Computed properties of MoTaNbAl9 (Fmm2)

MoTaNbAl9 was derived from TiTaNbAl9 (Fmm2; itself made from NbAl3 by substitution) by replacing Ti by Mo.

Structure relaxed by r2SCAN in a DFT program. Relaxed separately: PBEsol.

Computing times, on virtual CPUs of a shared AMD EPYC server
Method | k-points | One run
r2SCAN | 7×7×7 | 1.7 min on 1 CPU
PBEsol | 7×7×7 | 54 s on 1 CPU
r2SCAN+SOC | 7×7×7 | 2.3 min on 2 CPUs
HSE06 | 7×7×7 | 2.3 min on 8 CPUs
One run is the wall time to compute the 12-atom cell from scratch, at fixed geometry with those k-points, plus any analysis of its bands, orbitals and charges, which differs between methods.

The resistivity is only the part that phonons cause in a perfect, ordered crystal, by the Boltzmann equation with harmonic phonons and no thermal expansion. In tests, half of 74 compounds measured 1.1 to 2 times r2SCAN's value, or 1.2 to 2.1 times PBEsol's, in part from their defects. A quarter measured more, carbides often several times as much, and a few about a third less than was computed. Spin-orbit coupling is left out, and can matter with Ta: in tests with Ta, W, Re, Ir and Pt, leaving it out put the resistivity 4 to 36% low. The mean over directions is the inverse of the mean conductivity, and is near a polycrystal's value.

The crystal is orthorhombic (Fmm2). Its primitive cell in POSCAR format:
MoTaNbAl9
1.0
2.7001 4.2287 0
-2.7001 4.2287 0
2.7001 0 8.1022
Al Mo Nb Ta
9 1 1 1
Direct
0.5 0.5 0.9999
0.083 0.417 0.834
0.583 0.917 0.834
0.1656 0.8344 0.6687
0.7499 0.7501 0.5003
0.2499 0.2501 0.5003
0.8343 0.1657 0.3314
0.4171 0.0829 0.1657
0.9171 0.5829 0.1657
0.9994 0.0006 0.0011
0.3344 0.6656 0.3312
0.6662 0.3338 0.6677

Property | r2SCAN | PBEsol
Formation energy (eV/atom) | −0.389 | −0.340
Volume per atom (Å³) | 15.42 | 15.35
Resistivity from phonons at 300 K (mean over directions), in μΩ cm | 66.1 | 79.1
Bulk modulus (GPa) | n/a | 140

It has no band gap in r2SCAN. It has none in HSE06 either.

At 0 K, r2SCAN finds no imaginary vibration in a supercell of 96 atoms.